Crystal record: Ti2WPt (Fm-3m)

This crystal was modelled from Ti2WCu (Fm-3m) by replacing Cu by Pt.

How was it computed?
Structure relaxed by r2SCAN in our DFT code. Relaxed separately: the hybrid HSE06 (our DFT code).

Computing times, on virtual CPUs of a shared AMD EPYC server
Method | k-points | One run
r2SCAN (our DFT code) | 11×11×11 | 20 s on 1 CPU
r2SCAN+rVV10 (VASP) | 11×11×11 | not given
MS-B86bl (VASP) | 11×11×11 | not given
HSE06 (our DFT code) | 9×9×9 | 26 s on 4 CPUs
PBEsol+DMFT (w2dynamics) | 16×16×16 | not given
One run is the wall time to compute the 4-atom cell from scratch, at fixed geometry with those k-points, plus any analysis of its bands, orbitals and charges, which differs between methods. DMFT's k-points and times are for primitive cells, which can have fewer atoms, and one run covers its bands and all the iterations of its loop.

The plasma energy is the unscreened one, from the bands' slopes on the Fermi surface, which was sampled on a fine grid of its own, and not on the k-mesh. It is not the plasmon's energy, which is shifted by transitions between bands. Among metals that have been measured, Drude fits to optical data mostly come within 10% of such values for simple and noble metals. They are up to about 40% lower for transition metals and their compounds, and lower still for strongly correlated ones. Spin-orbit coupling can matter with Pt and W: in tests on metals with 5d elements, it lowered the plasma energy by 5% typically and 17% at most. The resistivity is only the part that phonons cause in a perfect, ordered crystal, by the Boltzmann equation with harmonic phonons and no thermal expansion. ABINIT's is scaled to our DFT code's PBEsol plasma energy. In tests, half of 74 compounds measured 1.1 to 2 times r2SCAN's value, or 1.2 to 2.1 times PBEsol's, in part from their defects. A quarter measured more, carbides often several times as much, and a few about a third less than was computed. Spin-orbit coupling is left out, and can matter with Pt or W: in tests with Ta, W, Re, Ir and Pt, leaving it out put the resistivity 4 to 36% low. HSE06 tends to make a metal's bands too wide and its moments too large, so a GGA is often nearer to measurement.

Where are the atoms?
The crystal is cubic (Fm-3m). Its primitive cell in POSCAR format:
Ti2WPt
1.0
0 3.1361 3.1361
3.1361 0 3.1361
3.1361 3.1361 0
Ti Pt W
2 1 1
Direct
0.25 0.25 0.25
0.75 0.75 0.75
0.5 0.5 0.5
0 0 0

What does the calculation predict?
Method | Formation energy (eV/atom) | Volume per atom (Å³) | Resistivity from phonons at 300 K (mean over directions), in μΩ cm | Drude plasma energy (mean over directions), in eV
r2SCAN | −0.567 | 15.42 | 14.4 | 2.74
HSE06 | −0.589 | 15.29 | n/a | n/a

It has no band gap in r2SCAN. It has none in HSE06 either. The force field EAM disagrees on the volume per atom, giving 16.82 Å³. Dynamical mean-field theory (PBEsol+DMFT in w2dynamics; U = 3.7 eV and J = 0.57 eV on Ti d) describes the paramagnet at 600 K. Such results depend on U and J. The paramagnet is a Fermi liquid. It has a mass enhancement of 1.1 and no large unscreened d moment.

What is known of its stability?
At 0 K, r2SCAN finds no imaginary vibration in a supercell of 256 atoms.